Relaxed structures: CdTe

In CdTe, every Cd atom was replaced by Zn or Hg. Each began in the structure of CdTe, and the atoms and the lattice relaxed within its symmetry.

HgTe (P3121), held on the lattice of CdTe, relaxed in PBEsol (VASP):
{"group": "P3_121", "cell": {"a": 4.527, "c": 10.267}, "sites": [["Hg", "3a", 0, 0.6438, "2/3"], ["Te", "3b", 0, 0.5383, "1/6"]]}
